Crystal record: LaMnFeIr2As12 (P-1)

This crystal was built from LaMn2Ir2As12 (C2/m; itself made from LaOs4As12 by substitution) by replacing 50% of the Mn by Fe in an ordered pattern.

The geometry is from PBE (420 eV cutoff) under symmetry constraints. Single-point runs followed with the hybrid HSE06.

Computing times, on virtual CPUs of a shared Intel Xeon (Granite Rapids) server
Method | k-points | One run
PBE | 6×6×6 | 3.1 min on 8 CPUs
r2SCAN | 6×6×6 | 3.3 min on 4 CPUs
HSE06 | 3×3×3 | 5 min on 8 CPUs
One run is the wall time to compute the 17-atom cell from scratch, at fixed geometry with those k-points, plus any analysis of its bands, orbitals and charges, which differs between methods.

The HSE06 k-mesh misses a band edge, which was reached by a step of 0.11 eV along the PBE bands. The properties listed below are for a state with no moment on Fe or Mn. Spin-orbit coupling is left out of the properties listed below, though the crystal holds Ir. The formation energy's elemental references include antiferromagnetic fcc Mn.

The crystal is triclinic (P-1). Its primitive cell in POSCAR format:
LaMnFeIr2As12
1.0
6.0102 -4.2496 0.0057
6.0097 4.2489 -0.0052
-6.0097 -0.0073 6.0269
Fe Mn As La Ir
1 1 12 1 2
Direct
0.5 0 0.5
0 0.5 0.5
0.3541 0.6624 0.16
0.6459 0.3376 0.84
0.6633 0.3542 0.1611
0.3367 0.6458 0.8389
0.1933 0.498 0.3548
0.8067 0.502 0.6452
0.5019 0.8057 0.6447
0.4981 0.1943 0.3553
0.8433 0.8421 0.5037
0.1567 0.1579 0.4963
0.8536 0.8541 0.2069
0.1464 0.1459 0.7931
0 0 0
0 0.5 0
0.5 0 0

At 0 K, the machine-learned potential PET-OMat-S finds no imaginary vibration at the zone centre. Its PBE energy of mixing from LaMn2Ir2As12 and LaFe2Ir2As12 in the C2/m structure is −22 meV/atom.

Property | Method and value
Band gap (eV) | PBE gives 0.38, HSE06 gives 0.76
Formation energy (eV/atom) | PBE gives −0.482
Volume per atom (Å³) | PBE gives 18.11

In PBE the gap is indirect.